Crystal record: Bi2SbGaTe6 (Cm)

The starting structure is that of Bi2Te3 (R-3m), with 1/4 of the Bi replaced by Sb and 1/4 of the Bi replaced by Ga in one ordered arrangement.

We optimised the atoms and lattice with plane-wave rev-vdW-DF2 in VASP, keeping the symmetry.

Computing times, on virtual CPUs of a shared server
Method | k-points | One run
rev-vdW-DF2 (VASP) | 7×4×7 | 4.2 min on 4 CPUs
One run is the wall time to compute the 10-atom cell from scratch, at fixed geometry with those k-points, plus any analysis of its bands, orbitals and charges, which differs between methods.

The density of states is a broadened average over interpolated bands, and can be 20% or more from the value at the Fermi level itself. The orbitals' densities at the program's own Fermi level add up to more than the rev-vdW-DF2 density of states. Two such values in three are over 10% too low, and some by half.

{"space_group": "Cm (No. 8)", "abc_angstrom": [20.494, 4.287, 7.489], "angles": [90, 98.37, 90], "sites": [["Ga", "2a", 0.6119, 0, 0.1804], ["Sb", "2a", 0.8957, 0, 0.3014], ["Te", "2a", 0.1727, 0, 0.3801], ["Te", "2a", 0.0088, 0, 0.0324], ["Te", "2a", 0.3137, 0, 0.1059], ["Te", "2a", 0.6844, 0, 0.9022], ["Te", "2a", 0.4969, 0, 0.4947], ["Te", "2a", 0.8151, 0, 0.6019], ["Bi", "2a", 0.4075, 0, 0.8016], ["Bi", "2a", 0.0933, 0, 0.6995]]}

Method | Formation energy (eV/atom) | Volume per atom (Å³) | Density of states at E_F (states/eV per atom)
rev-vdW-DF2 | −0.168 | 32.55 | 0.16

It has no band gap in rev-vdW-DF2, and the states at the Fermi level are mainly Te p.